Relaxed structures: Pt3Ag7

Biaxial strain was applied to Pt3Ag7 in the (001) plane. Positive strain is tensile. Indices refer to the conventional cell of the ordered crystal (C2/m). On the cubic axes of the simpler crystal in which Pt and Ag aren't told apart, (001) is of the type {320}. The atoms and the rest of the lattice relaxed, so that the only stress is the imposed one.

Pt3Ag7 (C2/m), relaxed in r2SCAN:
{"group": "C2/m", "cell": {"a": 14.554, "b": 4.058, "c": 5.714, "beta": 101.67}, "sites": [["Ag", "2c", 0, 0, 0.5], ["Ag", "4i", 0.1002, 0.5, 0.7978], ["Ag", "4i", 0.1005, 0.5, 0.2983], ["Ag", "4i", 0.2, 0, 0.0977], ["Pt", "2a", 0, 0, 0], ["Pt", "4i", 0.2012, 0, 0.594]]}

Pt3Ag7 (C2/m), relaxed in PBEsol:
{"group": "C2/m", "cell": {"a": 14.409, "b": 4.004, "c": 5.663, "beta": 101.37}, "sites": [["Ag", "2c", 0, 0, 0.5], ["Ag", "4i", 0.1002, 0.5, 0.7981], ["Ag", "4i", 0.1004, 0.5, 0.2984], ["Ag", "4i", 0.1999, 0, 0.0977], ["Pt", "2a", 0, 0, 0], ["Pt", "4i", 0.2012, 0, 0.5944]]}

Pt3Ag7 (C2/m), -0.75% biaxial strain in the (001) plane, relaxed in r2SCAN:
{"group": "C2/m", "cell": {"a": 14.444, "b": 4.028, "c": 5.751, "beta": 100.92}, "sites": [["Ag", "2c", 0, 0, 0.5], ["Ag", "4i", 0.1002, 0.5, 0.798], ["Ag", "4i", 0.1004, 0.5, 0.2983], ["Ag", "4i", 0.2, 0, 0.0981], ["Pt", "2a", 0, 0, 0], ["Pt", "4i", 0.2011, 0, 0.594]]}

Pt3Ag7 (C2/m), -0.75% biaxial strain in the (001) plane, relaxed in PBEsol:
{"group": "C2/m", "cell": {"a": 14.3, "b": 3.974, "c": 5.7, "beta": 100.7}, "sites": [["Ag", "2c", 0, 0, 0.5], ["Ag", "4i", 0.1002, 0.5, 0.7983], ["Ag", "4i", 0.1003, 0.5, 0.2985], ["Ag", "4i", 0.1999, 0, 0.0982], ["Pt", "2a", 0, 0, 0], ["Pt", "4i", 0.201, 0, 0.5944]]}

Pt3Ag7 (C2/m), +0.75% biaxial strain in the (001) plane, relaxed in r2SCAN:
{"group": "C2/m", "cell": {"a": 14.663, "b": 4.089, "c": 5.682, "beta": 102.41}, "sites": [["Ag", "2c", 0, 0, 0.5], ["Ag", "4i", 0.1001, 0.5, 0.7976], ["Ag", "4i", 0.1006, 0.5, 0.2982], ["Ag", "4i", 0.1999, 0, 0.0972], ["Pt", "2a", 0, 0, 0], ["Pt", "4i", 0.2014, 0, 0.594]]}

Pt3Ag7 (C2/m), +0.75% biaxial strain in the (001) plane, relaxed in PBEsol:
{"group": "C2/m", "cell": {"a": 14.517, "b": 4.034, "c": 5.63, "beta": 102.18}, "sites": [["Ag", "2c", 0, 0, 0.5], ["Ag", "4i", 0.1001, 0.5, 0.7979], ["Ag", "4i", 0.1005, 0.5, 0.2984], ["Ag", "4i", 0.1998, 0, 0.0972], ["Pt", "2a", 0, 0, 0], ["Pt", "4i", 0.2013, 0, 0.5945]]}

Pt3Ag7 (C2/m), +1.5% biaxial strain in the (001) plane, relaxed in r2SCAN:
{"group": "C2/m", "cell": {"a": 14.773, "b": 4.119, "c": 5.652, "beta": 103.14}, "sites": [["Ag", "2c", 0, 0, 0.5], ["Ag", "4i", 0.1001, 0.5, 0.7974], ["Ag", "4i", 0.1007, 0.5, 0.2982], ["Ag", "4i", 0.1998, 0, 0.0966], ["Pt", "2a", 0, 0, 0], ["Pt", "4i", 0.2017, 0, 0.594]]}

Pt3Ag7 (C2/m), +1.5% biaxial strain in the (001) plane, relaxed in PBEsol:
{"group": "C2/m", "cell": {"a": 14.626, "b": 4.064, "c": 5.601, "beta": 103.06}, "sites": [["Ag", "2c", 0, 0, 0.5], ["Ag", "4i", 0.1, 0.5, 0.7977], ["Ag", "4i", 0.1006, 0.5, 0.2984], ["Ag", "4i", 0.1998, 0, 0.0968], ["Pt", "2a", 0, 0, 0], ["Pt", "4i", 0.2015, 0, 0.5945]]}

Pt3Ag7 (C2/m), +1.5% biaxial strain in the (001) plane, other dimensions held, relaxed in r2SCAN:
{"group": "C2/m", "cell": {"a": 14.772, "b": 4.119, "c": 5.718, "beta": 101.84}, "sites": [["Ag", "2c", 0, 0, 0.5], ["Ag", "4i", 0.1001, 0.5, 0.7974], ["Ag", "4i", 0.1007, 0.5, 0.2981], ["Ag", "4i", 0.1999, 0, 0.097], ["Pt", "2a", 0, 0, 0], ["Pt", "4i", 0.2018, 0, 0.5932]]}

Pt3Ag7 (C2/m), +1.5% biaxial strain in the (001) plane, other dimensions held, relaxed in PBEsol:
{"group": "C2/m", "cell": {"a": 14.624, "b": 4.064, "c": 5.666, "beta": 101.54}, "sites": [["Ag", "2c", 0, 0, 0.5], ["Ag", "4i", 0.1001, 0.5, 0.7977], ["Ag", "4i", 0.1006, 0.5, 0.2984], ["Ag", "4i", 0.1998, 0, 0.0971], ["Pt", "2a", 0, 0, 0], ["Pt", "4i", 0.2016, 0, 0.5937]]}
